Computed properties of LaCuSb (P-6m2)

This crystal was built from LaPtSb (P3m1) by replacing Pt by Cu.

The geometry is from r2SCAN (our DFT code, 500 eV cutoff) under symmetry constraints. Values from the hybrid HSE06 (our DFT code) follow a separate relaxation.

Computing times, on virtual CPUs of a shared AMD EPYC server
Method | k-points | One run
r2SCAN (our DFT code) | 10×10×10 | 24 s on 1 CPU
revTPSS (VASP) | 10×10×10 | not given
HSE06 (our DFT code) | 8×8×8 | 39 s on 4 CPUs
One run is the wall time to compute the 3-atom cell from scratch, at fixed geometry with those k-points, plus any analysis of its bands, orbitals and charges, which differs between methods.

The plasma energy is the unscreened one, from the bands' slopes on the Fermi surface, which was sampled on a fine grid of its own, and not on the k-mesh. It is not the plasmon's energy, which is shifted by transitions between bands. Among metals that have been measured, Drude fits to optical data mostly come within 10% of such values for simple and noble metals. They are up to about 40% lower for transition metals and their compounds, and lower still for strongly correlated ones. The mean over directions is a root mean square. The product ρλ of resistivity and mean free path follows from the Fermi surface alone, which was sampled on a fine grid of its own, and not on the k-mesh. It assumes one mean free path λ for all electrons, and gives neither ρ nor λ by itself. The smaller it is, the less resistivity a thin film's or wire's surfaces add. As a guide to real films it is rough: among metals that have been measured, fits to resistivity against thickness match it for some, and are larger for most, at times tenfold. The mean over directions is a harmonic one. HSE06 tends to make a metal's bands too wide and its moments too large, so a GGA is often nearer to measurement.

The crystal is hexagonal (P-6m2). Its primitive cell in extended XYZ format, in Å:
3
Lattice="4.4101 0 0 -2.205 3.8192 0 0 0 4.4343" pbc="T T T"
Sb 2.205 1.273 2.164
La 0 0 4.381
Cu 0 2.546 2.164

At 0 K, r2SCAN finds no imaginary vibration at the zone centre, though the machine-learned potential PET-MAD-S 1.6 finds it unstable, with imaginary vibration in a supercell of 24 atoms (down to 32i cm⁻¹).

Formation energy (eV/atom): r2SCAN gives −0.899, HSE06 gives −0.957
Volume per atom (Å³): r2SCAN gives 24.90, HSE06 gives 24.89
Drude plasma energy (mean over directions), in eV: r2SCAN gives 3.19
Resistivity times mean free path, ρλ (mean over directions), in 10⁻¹⁶ Ω m²: r2SCAN gives 18.5

It has no band gap in r2SCAN, and the states at the Fermi level are mainly La d. It has none in HSE06 either.